Relaxed structures: BaAu2BiSb

Films of BaAu2BiSb with (100) faces were cut to different thicknesses. Each has the bulk's composition, and bare surfaces. Indices refer to the conventional cell of the ordered crystal (P4/nmm). The in-plane lattice was held at the bulk's, and all atoms relaxed.

BaAu2BiSb (P4/nmm), relaxed in PBEsol (GPAW):
{"group": "P4/nmm", "origin": 2, "cell": {"a": 4.933, "c": 11.154}, "sites": [["Au", "2a", 0.25, 0.75, 0], ["Au", "2c", 0.25, 0.25, 0.3585], ["Ba", "2c", 0.25, 0.25, 0.7695], ["Bi", "2b", 0.25, 0.75, 0.5], ["Sb", "2c", 0.25, 0.25, 0.1197]]}

BaAu2BiSb (P4/nmm), relaxed in LDA (SIESTA):
{"group": "P4/nmm", "origin": 2, "cell": {"a": 4.864, "c": 11.302}, "sites": [["Au", "2a", 0.25, 0.75, 0], ["Au", "2c", 0.25, 0.25, 0.3557], ["Ba", "2c", 0.25, 0.25, 0.7718], ["Bi", "2b", 0.25, 0.75, 0.5], ["Sb", "2c", 0.25, 0.25, 0.1215]]}

The (100) surface of BaAu2BiSb (P4/nmm), 4.9 Å film, relaxed in r2SCAN (VASP):
10
Lattice="4.9886 0 0 0 11.2239 0 0 0 15.4626" pbc="T T F"
Sb 2.494 10.013 6.217
Ba 2.494 2.46 6.63
Bi 0 5.855 6.6
Au 0 11.202 6.675
Au 2.494 7.484 6.995
Au 0 3.739 8.468
Au 2.494 0.022 8.787
Ba 0 8.764 8.832
Bi 2.494 5.369 8.862
Sb 0 1.211 9.246

The (100) surface of BaAu2BiSb (P4/nmm), 4.9 Å film, relaxed in PBEsol (GPAW):
10
Lattice="4.9324 0 0 0 11.155 0 0 0 15.4626" pbc="T T F"
Sb 2.466 9.938 6.262
Ba 2.466 2.469 6.626
Bi 0 5.847 6.567
Au 0 11.121 6.669
Au 2.466 7.39 7.001
Au 0 3.765 8.461
Au 2.466 0.034 8.793
Ba 0 8.686 8.836
Bi 2.466 5.308 8.896
Sb 0 1.217 9.201

The (100) surface of BaAu2BiSb (P4/nmm), 4.9 Å film, relaxed in LDA (SIESTA):
10
Lattice="4.871 0 0 0 11.2716 0 0 0 15.4626" pbc="T T F"
Sb 2.436 10.023 6.105
Bi 0 5.891 6.593
Ba 2.436 2.465 6.707
Au 0 0.001 6.808
Au 2.436 7.52 7.011
Au 0 3.751 8.452
Au 2.436 11.27 8.654
Ba 0 8.807 8.756
Bi 2.436 5.381 8.869
Sb 0 1.249 9.358

The (100) surface of BaAu2BiSb (P4/nmm), 7.4 Å film, relaxed in r2SCAN (VASP):
15
Lattice="4.9886 0 0 0 11.2239 0 0 0 17.9253" pbc="T T F"
Bi 0 5.657 6.323
Sb 2.494 9.976 6.276
Au 2.494 7.306 6.614
Ba 2.494 2.571 6.686
Au 0 11.098 6.835
Sb 0 1.624 8.963
Au 0 4.349 8.963
Bi 2.494 5.642 8.963
Ba 0 8.399 8.963
Au 2.494 10.612 8.963
Au 0 11.098 11.09
Ba 2.494 2.571 11.239
Au 2.494 7.306 11.311
Bi 0 5.657 11.602
Sb 2.494 9.976 11.65

The (100) surface of BaAu2BiSb (P4/nmm), 7.4 Å film, relaxed in PBEsol (GPAW):
15
Lattice="4.9324 0 0 0 11.155 0 0 0 17.9253" pbc="T T F"
Sb 2.466 9.899 6.32
Bi 0 5.616 6.388
Ba 2.466 2.552 6.679
Au 2.466 7.25 6.675
Au 0 11.033 6.708
Sb 0 1.465 8.963
Au 0 4.185 8.963
Bi 2.466 5.569 8.963
Ba 0 8.436 8.963
Au 2.466 10.854 8.963
Ba 2.466 2.552 11.246
Au 0 11.033 11.217
Au 2.466 7.25 11.25
Bi 0 5.616 11.537
Sb 2.466 9.899 11.605

The (100) surface of BaAu2BiSb (P4/nmm), 7.4 Å film, relaxed in LDA (SIESTA):
15
Lattice="4.871 0 0 0 11.2716 0 0 0 17.9253" pbc="T T F"
Sb 2.436 9.995 6.276
Bi 0 5.661 6.371
Ba 2.436 2.573 6.748
Au 2.436 7.345 6.688
Au 0 11.121 6.891
Sb 0 1.586 8.963
Au 0 4.272 8.963
Bi 2.436 5.657 8.963
Ba 0 8.478 8.963
Au 2.436 10.901 8.963
Au 0 11.121 11.035
Ba 2.436 2.573 11.177
Au 2.436 7.345 11.237
Bi 0 5.661 11.555
Sb 2.436 9.995 11.649

The (100) surface of BaAu2BiSb (P4/nmm), 9.9 Å film, relaxed in r2SCAN (VASP):
20
Lattice="4.9886 0 0 0 11.2239 0 0 0 20.3879" pbc="T T F"
Au 0 11.01 6.23
Bi 0 5.826 6.446
Sb 2.494 10.07 6.399
Ba 2.494 2.51 6.684
Au 2.494 7.415 6.723
Au 0 4.076 8.797
Sb 0 1.384 8.92
Bi 2.494 5.599 8.924
Ba 0 8.668 8.936
Au 2.494 11.088 8.977
Au 0 0.136 11.411
Ba 2.494 2.555 11.452
Bi 0 5.625 11.464
Sb 2.494 9.839 11.468
Au 2.494 7.147 11.591
Au 0 3.809 13.665
Ba 0 8.714 13.704
Bi 2.494 5.398 13.942
Sb 0 1.154 13.989
Au 2.494 0.214 14.158

The (100) surface of BaAu2BiSb (P4/nmm), 9.9 Å film, relaxed in PBEsol (GPAW):
20
Lattice="4.9324 0 0 0 11.155 0 0 0 20.3879" pbc="T T F"
Bi 0 5.798 6.437
Sb 2.466 9.992 6.45
Au 0 11.093 6.486
Ba 2.466 2.566 6.7
Au 2.466 7.326 6.707
Au 0 4.082 8.796
Sb 0 1.398 8.924
Ba 0 8.576 8.945
Bi 2.466 5.594 8.971
Au 2.466 11.064 9.017
Au 0 0.091 11.371
Ba 2.466 2.579 11.443
Bi 0 5.561 11.417
Sb 2.466 9.757 11.464
Au 2.466 7.073 11.592
Au 0 3.829 13.681
Ba 0 8.589 13.688
Au 2.466 0.062 13.902
Sb 0 1.163 13.938
Bi 2.466 5.357 13.951

The (100) surface of BaAu2BiSb (P4/nmm), 9.9 Å film, relaxed in LDA (SIESTA):
20
Lattice="4.871 0 0 0 11.2716 0 0 0 20.3879" pbc="T T F"
Sb 2.436 10.055 6.262
Bi 0 5.818 6.404
Ba 2.436 2.595 6.808
Au 2.436 7.414 6.751
Au 0 11.213 6.851
Au 0 4.103 8.751
Au 2.436 11.221 8.834
Ba 0 8.621 8.914
Bi 2.436 5.653 8.996
Sb 0 1.451 9.151
Sb 2.436 9.821 11.237
Bi 0 5.618 11.392
Ba 2.436 2.65 11.474
Au 0 0.051 11.554
Au 2.436 7.168 11.637
Au 2.436 0.059 13.537
Au 0 3.857 13.637
Ba 0 8.676 13.58
Bi 2.436 5.454 13.984
Sb 0 1.216 14.126
